Relaxed structures: IrNiCu3Al5

In IrNiCu3Al5, every Ir atom was replaced by Co or Pt. Each began in the structure of IrNiCu3Al5, and the atoms and the lattice relaxed within its symmetry.

CoNiCu3Al5 (Cm), relaxed in PBEsol (VASP):
{"group": "Cm", "cell": {"a": 11.86, "b": 3.992, "c": 6.59, "beta": 122.92}, "sites": [["Al", "2a", 0.0059, 0.5, 0.5224], ["Al", "2a", 0.1198, 0.5, 0.2308], ["Al", "2a", 0.1581, 0, 0.8521], ["Al", "2a", 0.3505, 0.5, 0.1335], ["Al", "2a", 0.3711, 0, 0.7829], ["Co", "2a", 0.2382, 0.5, 0.711], ["Cu", "2a", 0.1045, 0, 0.4386], ["Cu", "2a", 0.2609, 0, 0.2893], ["Cu", "2a", 0.3871, 0.5, 0.5473], ["Ni", "2a", 0.0039, 0, 0.9921]]}

PtNiCu3Al5 (Cm), relaxed in PBEsol (VASP):
{"group": "Cm", "cell": {"a": 12.042, "b": 4.042, "c": 6.727, "beta": 122.61}, "sites": [["Al", "2a", 0.0043, 0.5, 0.5014], ["Al", "2a", 0.1164, 0.5, 0.2148], ["Al", "2a", 0.1461, 0, 0.8492], ["Al", "2a", 0.3488, 0.5, 0.147], ["Al", "2a", 0.3793, 0, 0.7762], ["Cu", "2a", 0.1097, 0, 0.4489], ["Cu", "2a", 0.2406, 0.5, 0.7151], ["Cu", "2a", 0.3984, 0.5, 0.5676], ["Ni", "2a", 0.4934, 0.5, 0.9993], ["Pt", "2a", 0.2631, 0, 0.2805]]}
